Relaxed structures: Nb2SSeTe2

The Se and Te atoms of Nb2SSeTe2 were arranged in different patterns on the sites that they share. All patterns used one cell of 12 atoms with 6 of these sites, and the atoms and the lattice relaxed.

Nb2SSeTe2 (P3m1), P3m1 order with 8% unlike pairs, relaxed in r2SCAN+D3(BJ) (VASP):
{"group": "P3m1", "cell": {"a": 3.549, "c": 13.1}, "sites": [["Nb", "1a", 0, 0, 0.7236], ["Nb", "1c", "2/3", "1/3", 0.2819], ["S", "1a", 0, 0, 0.3862], ["Se", "1c", "2/3", "1/3", 0.6043], ["Te", "1a", 0, 0, 0.1341], ["Te", "1c", "2/3", "1/3", 0.8699]]}

Nb2SSeTe2 (P3m1), P3m1 order with 8% unlike pairs, relaxed in rev-vdW-DF2 (VASP):
{"group": "P3m1", "cell": {"a": 3.543, "c": 13.067}, "sites": [["Nb", "1a", 0, 0, 0.724], ["Nb", "1c", "2/3", "1/3", 0.2817], ["S", "1a", 0, 0, 0.3873], ["Se", "1c", "2/3", "1/3", 0.6028], ["Te", "1a", 0, 0, 0.1318], ["Te", "1c", "2/3", "1/3", 0.8723]]}

Nb2SSeTe2 (P3m1), P3m1 order with 31% unlike pairs, relaxed in r2SCAN+D3(BJ) (VASP):
{"group": "P3m1", "cell": {"a": 3.536, "c": 13.286}, "sites": [["Nb", "1a", 0, 0, 0.2438], ["Nb", "1c", "2/3", "1/3", 0.7346], ["S", "1a", 0, 0, 0.6296], ["Se", "1c", "2/3", "1/3", 0.1243], ["Te", "1a", 0, 0, 0.88], ["Te", "1c", "2/3", "1/3", 0.3878]]}

Nb2SSeTe2 (P3m1), P3m1 order with 31% unlike pairs, relaxed in rev-vdW-DF2 (VASP):
{"group": "P3m1", "cell": {"a": 3.527, "c": 13.261}, "sites": [["Nb", "1a", 0, 0, 0.7565], ["Nb", "1c", "2/3", "1/3", 0.2653], ["S", "1a", 0, 0, 0.3717], ["Se", "1c", "2/3", "1/3", 0.878], ["Te", "1a", 0, 0, 0.118], ["Te", "1c", "2/3", "1/3", 0.6105]]}

Nb2SSeTe2 (P3m1), P3m1 order with 27% unlike pairs, relaxed in r2SCAN+D3(BJ) (VASP):
{"group": "P3m1", "cell": {"a": 3.527, "c": 26.541}, "sites": [["Nb", "1a", 0, 0, 0.1232], ["Nb", "1a", 0, 0, 0.6241], ["Nb", "1c", "2/3", "1/3", 0.3706], ["Nb", "1c", "2/3", "1/3", 0.8681], ["S", "1a", 0, 0, 0.3162], ["S", "1a", 0, 0, 0.8154], ["Se", "1a", 0, 0, 0.4336], ["Se", "1c", "2/3", "1/3", 0.0633], ["Te", "1a", 0, 0, 0.941], ["Te", "1c", "2/3", "1/3", 0.1955], ["Te", "1c", "2/3", "1/3", 0.5534], ["Te", "1c", "2/3", "1/3", 0.6956]]}

Nb2SSeTe2 (P3m1), P3m1 order with 27% unlike pairs, relaxed in rev-vdW-DF2 (VASP):
{"group": "P3m1", "cell": {"a": 3.512, "c": 26.532}, "sites": [["Nb", "1a", 0, 0, 0.1235], ["Nb", "1a", 0, 0, 0.6238], ["Nb", "1c", "2/3", "1/3", 0.3701], ["Nb", "1c", "2/3", "1/3", 0.8686], ["S", "1a", 0, 0, 0.315], ["S", "1a", 0, 0, 0.8151], ["Se", "1a", 0, 0, 0.4339], ["Se", "1c", "2/3", "1/3", 0.0625], ["Te", "1a", 0, 0, 0.9424], ["Te", "1c", "2/3", "1/3", 0.1967], ["Te", "1c", "2/3", "1/3", 0.5517], ["Te", "1c", "2/3", "1/3", 0.6965]]}

Nb2SSeTe2 (P3m1), P3m1 order with 4% unlike pairs, relaxed in r2SCAN+D3(BJ) (VASP):
{"group": "P3m1", "cell": {"a": 3.529, "c": 26.574}, "sites": [["Nb", "1a", 0, 0, 0.1153], ["Nb", "1a", 0, 0, 0.6325], ["Nb", "1c", "2/3", "1/3", 0.3614], ["Nb", "1c", "2/3", "1/3", 0.877], ["S", "1a", 0, 0, 0.3088], ["S", "1a", 0, 0, 0.8224], ["Se", "1a", 0, 0, 0.9398], ["Se", "1c", "2/3", "1/3", 0.0557], ["Te", "1a", 0, 0, 0.434], ["Te", "1c", "2/3", "1/3", 0.1877], ["Te", "1c", "2/3", "1/3", 0.5617], ["Te", "1c", "2/3", "1/3", 0.7035]]}

Nb2SSeTe2 (P3m1), P3m1 order with 4% unlike pairs, relaxed in rev-vdW-DF2 (VASP):
{"group": "P3m1", "cell": {"a": 3.512, "c": 26.59}, "sites": [["Nb", "1a", 0, 0, 0.1155], ["Nb", "1a", 0, 0, 0.632], ["Nb", "1c", "2/3", "1/3", 0.3614], ["Nb", "1c", "2/3", "1/3", 0.8771], ["S", "1a", 0, 0, 0.3081], ["S", "1a", 0, 0, 0.8219], ["Se", "1a", 0, 0, 0.9408], ["Se", "1c", "2/3", "1/3", 0.0548], ["Te", "1a", 0, 0, 0.435], ["Te", "1c", "2/3", "1/3", 0.1888], ["Te", "1c", "2/3", "1/3", 0.56], ["Te", "1c", "2/3", "1/3", 0.7045]]}
